Tetragonal Fe5Mn3 from first principles

This crystal was built from Fe5Co3 (P4/mmm) by replacing Co by Mn.

How was it computed?
VASP relaxed the cell in PBEsol, with PBE PAW potentials (Mn_pv, Fe), a 500 eV cutoff, Gaussian smearing of 0.1 eV. A copy was also relaxed with the machine-learned potential MACE-MPA-0.

Computing times, on virtual CPUs of a shared Intel Xeon server
Method | k-points | One run
PBEsol (VASP) | 7×7×13 | not given
revTPSS (VASP) | 7×7×13 | not given
MACE-MPA-0 | n/a | under 1 s on 1 CPU
PBEsol+DMFT (w2dynamics) | 14×8×8 | 11 min on 16 CPUs
One run is the wall time to compute the 8-atom cell from scratch, at fixed geometry with those k-points, plus any analysis of its bands, orbitals and charges, which differs between methods. DMFT's k-points and times are for primitive cells, which can have fewer atoms, and one run covers its bands and all the iterations of its loop.

The formation energy's elemental references include antiferromagnetic fcc Mn. The anisotropy is the energy with the spins across an axis, as a mean over such directions, less that with them along it. Here that axis is the crystal's main axis of symmetry. It is the spin-orbit part alone, with no dipolar or shape energy, for a perfectly ordered crystal at 0 K, from the magnetic force theorem on a finer k-mesh than the one listed (in the first method, 12×12×23). In tests on 17 metals, PBEsol gave the measured sign for 16, but came within a factor of two for only 10. The spins were started parallel, and another order may lie lower.

Where are the atoms?
The crystal is tetragonal (P4/mmm). Its primitive cell in extended XYZ format, in Å:
8
Lattice="5.5645 0 0 0 5.5645 0 0 0 2.7633" pbc="T T T"
Fe 0 0 0
Fe 1.394 1.394 1.382
Fe 4.171 4.171 1.382
Fe 4.171 1.394 1.382
Fe 1.394 4.171 1.382
Mn 2.782 2.782 0
Mn 0 2.782 0
Mn 2.782 0 0

What does the calculation predict?
Method | Formation energy (eV/atom) | Spin moment per atom (μB) | Volume per atom (Å³) | Magnetocrystalline anisotropy (positive for an easy axis), in meV/atom
PBEsol | 0.068 | 1.66 | 10.70 | −0.012
MACE-MPA-0 | 0.060 | n/a | 11.20 | n/a

It has no band gap in PBEsol, and the states at the Fermi level are mainly Fe d and Mn d. Dynamical mean-field theory (PBEsol+DMFT in w2dynamics; U = 6.6 eV and J = 0.82 eV on Fe d; U = 6 eV and J = 0.76 eV on Mn d) describes the paramagnet at 600 K. Such results depend on U and J. The paramagnet is a bad metal, in which d electrons of Fe and Mn scatter too strongly to form quasiparticles, so it has no mass enhancement. It has unscreened d moments of up to 2.0 μB.

What is known of its stability?
At 0 K, MACE-MPA-0 finds no imaginary vibration in a supercell of 16 atoms. In PBEsol it is unstable against its elements.